Relaxed structures: SrVO3

In SrVO3, the spins of the V atoms were started parallel, alternating in sign from one plane of V to the next, or absent. The atoms, the lattice and the sizes of the moments relaxed in each state.

SrVO3 (Pm-3m), spins ferromagnetic, unstable to distortion according to a learned potential, relaxed in PBEsol (Quantum ESPRESSO):
{"group": "Pm-3m", "cell": {"a": 3.812}, "sites": [["O", "3c", 0, 0.5, 0.5], ["Sr", "1a", 0, 0, 0], ["V", "1b", 0.5, 0.5, 0.5]]}

SrVO3 (Pm-3m), spins ferromagnetic, unstable to distortion according to a learned potential, relaxed in LDA (GPAW):
{"group": "Pm-3m", "cell": {"a": 3.777}, "sites": [["O", "3c", 0, 0.5, 0.5], ["Sr", "1a", 0, 0, 0], ["V", "1b", 0.5, 0.5, 0.5]]}

SrVO3 (started in Pm-3m), spins alternating (001) planes, relaxed in PBEsol (Quantum ESPRESSO):
{"group": "P4/mmm", "cell": {"a": 3.81, "c": 7.633}, "sites": [["O", "2e", 0, 0.5, 0.5], ["O", "2f", 0, 0.5, 0], ["O", "2h", 0.5, 0.5, 0.2503], ["Sr", "2g", 0, 0, 0.2502], ["V", "1c", 0.5, 0.5, 0], ["V", "1d", 0.5, 0.5, 0.5]]}

SrVO3 (started in Pm-3m), spins alternating (110) planes, relaxed in PBEsol (Quantum ESPRESSO):
{"group": "P4/mmm", "cell": {"a": 3.814, "c": 3.805}, "sites": [["O", "1c", 0.5, 0.5, 0], ["O", "2e", 0, 0.5, 0.5], ["Sr", "1a", 0, 0, 0], ["V", "1d", 0.5, 0.5, 0.5]]}

SrVO3 (Pm-3m), spins alternating (111) planes, relaxed in PBEsol (Quantum ESPRESSO):
{"group": "Pm-3m", "cell": {"a": 3.812}, "sites": [["O", "3c", 0, 0.5, 0.5], ["Sr", "1a", 0, 0, 0], ["V", "1b", 0.5, 0.5, 0.5]]}

SrVO3 (Pm-3m), no spin, relaxed in PBEsol (Quantum ESPRESSO):
{"group": "Pm-3m", "cell": {"a": 3.812}, "sites": [["O", "3c", 0, 0.5, 0.5], ["Sr", "1a", 0, 0, 0], ["V", "1b", 0.5, 0.5, 0.5]]}

SrVO3 (Pm-3m), no spin, relaxed in LDA (GPAW):
{"group": "Pm-3m", "cell": {"a": 3.777}, "sites": [["O", "3c", 0, 0.5, 0.5], ["Sr", "1a", 0, 0, 0], ["V", "1b", 0.5, 0.5, 0.5]]}
